Nb3Fe20B6 (Fm-3m)

The starting structure is Materials Project mp-21666.

Method
VASP relaxed the atoms and the lattice in PBE, with PBE PAW potentials (B, Fe_pv, Nb_pv), a 520 eV cutoff, Gaussian smearing of 0.1 eV and 4×4×4 k-points along the computed cell's own vectors. The spins are collinear and spin–orbit coupling is left out, so no moment has an orbital part. An atom's moment is the part within a sphere round it, so the atoms' moments needn't add up to the cell's. In a test, such moments on V to Ni lay typically 0.2 to 0.4 μB from measured ordered moments.

Computing times, on virtual CPUs of a shared server
Method | k-points | Work | Runs | Total CPU time
PBE (VASP) | 4×4×4 | 1 cell of 29 atoms, relaxed | 2 | 66 min
A total includes any relaxation, mostly from another method's geometry, and further runs for band edges, spin states, other properties or references, whose cells and meshes can differ.

The PBE formation energy is against the pure elements, each relaxed by the same method, and has no fitted corrections. In a test on known compounds, such values lay typically 0.05 eV per atom from measured enthalpies, and over 0.18 in one case of ten. It doesn't show whether the crystal is stable against other compounds.

Structure
The crystal is cubic (Fm-3m). Its 29-atom cell in fractional coordinates:
a, b, c = 7.567, 7.567, 7.567 Å; α, β, γ = 60°, 60°, 60°
B 0.2709 0.2709 0.7291
B 0.7291 0.7291 0.2709
B 0.7291 0.2709 0.7291
B 0.2709 0.7291 0.2709
B 0.2709 0.7291 0.7291
B 0.7291 0.2709 0.2709
Fe 0.3466 0.6534 0
Fe 0.3466 0 0.6534
Fe 0 0.6534 0.3466
Fe 0.6154 0.1537 0.6154
Fe 0.3846 0.3846 0.8463
Fe 0.8463 0.3846 0.3846
Fe 0.3846 0.3846 0.3846
Fe 0.1537 0.6154 0.6154
Fe 0.6154 0.6154 0.6154
Fe 0.6154 0.6154 0.1537
Fe 0.3846 0.8463 0.3846
Fe 0.6534 0.3466 0
Fe 0 0.3466 0.6534
Fe 0.6534 0 0
Fe 0 0 0.3466
Fe 0 0 0.6534
Fe 0 0.3466 0
Fe 0.6534 0 0.3466
Fe 0.3466 0 0
Fe 0 0.6534 0
Nb 0.25 0.25 0.25
Nb 0.75 0.75 0.75
Nb 0 0 0

Spin moments in μB, in the same order of atoms:
PBE: −0.14 −0.14 −0.14 −0.14 −0.14 −0.14 1.99 1.99 1.99 1.60 1.60 1.60 1.60 1.60 1.60 1.60 1.60 1.99 1.99 1.99 1.99 1.99 1.99 1.99 1.99 1.99 −0.72 −0.72 −0.48

Results
Property | Method and value
Net spin moment of the 29-atom cell | PBE gives 33.34 μB
Formation energy | PBE gives −0.264 eV/atom
Volume | PBE gives 10.56 Å³ per atom

In PBE the state given has antiparallel spins that don't cancel, and no gap or one of under 0.1 eV. Its spins started with sizes of 3 μB on Fe. The crystal was relaxed from a start with parallel spins. No other order was tried, so the true one is left open. The relaxation kept the symmetry of the atoms and their starting spins. Any distortions of under 0.02 Å were then averaged out.